Relaxed structures: PdTa2S2Se4

In a sheet of PdTa2S2Se4, a fraction x of the Pd atoms was replaced by Pt. Every composition used one cell of 18 atoms with 2 of these sites, and the atoms and the in-plane lattice relaxed.

A sheet of PdTa2S2Se4, relaxed in PBE (GPAW):
18
Lattice="9.5608 0.0019 0 -1.1649 6.6146 0 0 0 16.7025" pbc="T T F"
Se 1.476 0.273 6.487
Se 0.893 3.58 6.487
Se 4.52 0.808 6.964
Se 7 2.948 6.98
Se 3.938 4.115 6.964
Se 6.418 6.255 6.98
Ta 2.489 2.154 7.987
Ta 1.906 5.461 7.987
Pd 8.961 3.306 8.435
Pd 8.378 6.614 8.435
Ta 6.496 1.156 8.844
Ta 5.914 4.463 8.844
S 4.523 2.511 9.594
S 3.941 5.819 9.594
Se 2.002 0.367 9.844
Se 1.419 3.674 9.844
S 7.425 3.024 10.21
S 6.843 6.331 10.21

A sheet of PdTa2S2Se4, relaxed in PBEsol (CP2K):
18
Lattice="9.4069 -0.0045 0 -1.1506 6.5121 0 0 0 16.7025" pbc="T T F"
Se 1.441 0.262 6.481
Se 0.865 3.518 6.481
Se 4.444 0.791 6.97
Se 6.892 2.902 6.958
Se 3.868 4.047 6.97
Se 6.316 6.158 6.958
Ta 2.427 2.114 8.004
Ta 1.852 5.37 8.004
Pd 8.815 3.249 8.441
Pd 8.24 6.505 8.441
Ta 6.409 1.138 8.832
Ta 5.834 4.394 8.832
S 4.452 2.471 9.577
S 3.877 5.727 9.577
Se 1.969 0.355 9.871
Se 1.394 3.611 9.871
S 7.31 2.976 10.211
S 6.735 6.232 10.211

A sheet of PdPtTa4S4Se8, relaxed in PBE (GPAW):
18
Lattice="9.5412 0.0078 0 -1.1583 6.6093 0 0 0 16.7412" pbc="T T F"
Se 1.434 0.275 6.536
Se 0.927 3.589 6.474
Se 4.494 0.809 6.991
Se 7.024 2.952 6.992
Se 3.933 4.112 6.998
Se 6.386 6.244 6.991
Ta 2.475 2.161 8.018
Ta 1.896 5.457 8.016
Pt -0.56 3.316 8.438
Pd 8.331 6.598 8.476
Ta 6.491 1.151 8.857
Ta 5.911 4.469 8.863
S 4.533 2.513 9.62
S 3.934 5.819 9.616
Se 1.967 0.367 9.874
Se 1.434 3.679 9.882
S 7.459 3.028 10.205
S 6.797 6.323 10.262

A sheet of PdPtTa4S4Se8, relaxed in PBEsol (CP2K):
18
Lattice="9.3945 -0.0067 0 -1.1504 6.5102 0 0 0 16.7412" pbc="T T F"
Se 1.422 0.26 6.514
Se 0.882 3.519 6.482
Se 4.427 0.788 6.996
Se 6.894 2.903 6.974
Se 3.861 4.045 7.003
Se 6.294 6.152 6.974
Ta 2.417 2.115 8.033
Ta 1.84 5.366 8.032
Pt -0.574 3.259 8.454
Pd 8.212 6.492 8.472
Ta 6.406 1.133 8.848
Ta 5.829 4.396 8.852
S 4.457 2.47 9.602
S 3.87 5.726 9.599
Se 1.954 0.351 9.9
Se 1.397 3.608 9.906
S 7.325 2.978 10.223
S 6.707 6.227 10.248

A sheet of PtTa2S2Se4, relaxed in PBE (GPAW):
18
Lattice="9.5291 -0.0085 0 -1.1682 6.604 0 0 0 16.7314" pbc="T T F"
Se 1.469 0.267 6.497
Se 0.885 3.569 6.497
Se 4.488 0.8 6.996
Se 6.982 2.945 6.974
Se 3.904 4.102 6.996
Se 6.398 6.247 6.974
Ta 2.462 2.149 8.021
Ta 1.878 5.451 8.021
Pt 8.928 3.286 8.45
Pt 8.344 6.589 8.45
Ta 6.488 1.149 8.847
Ta 5.904 4.451 8.847
S 4.521 2.506 9.614
S 3.937 5.808 9.614
Se 1.981 0.348 9.884
Se 1.396 3.65 9.884
S 7.405 3.016 10.228
S 6.821 6.318 10.228

A sheet of PtTa2S2Se4, relaxed in PBEsol (CP2K):
18
Lattice="9.385 -0.0137 0 -1.1542 6.5103 0 0 0 16.7314" pbc="T T F"
Se 1.44 0.256 6.487
Se 0.863 3.511 6.487
Se 4.422 0.785 7.001
Se 6.87 2.897 6.961
Se 3.845 4.04 7.001
Se 6.293 6.152 6.961
Ta 2.408 2.106 8.032
Ta 1.831 5.361 8.032
Pt 8.791 3.239 8.456
Pt 8.214 6.494 8.456
Ta 6.403 1.135 8.84
Ta 5.826 4.391 8.84
S 4.45 2.468 9.596
S 3.873 5.723 9.596
Se 1.958 0.347 9.905
Se 1.381 3.603 9.905
S 7.297 2.973 10.231
S 6.72 6.228 10.231
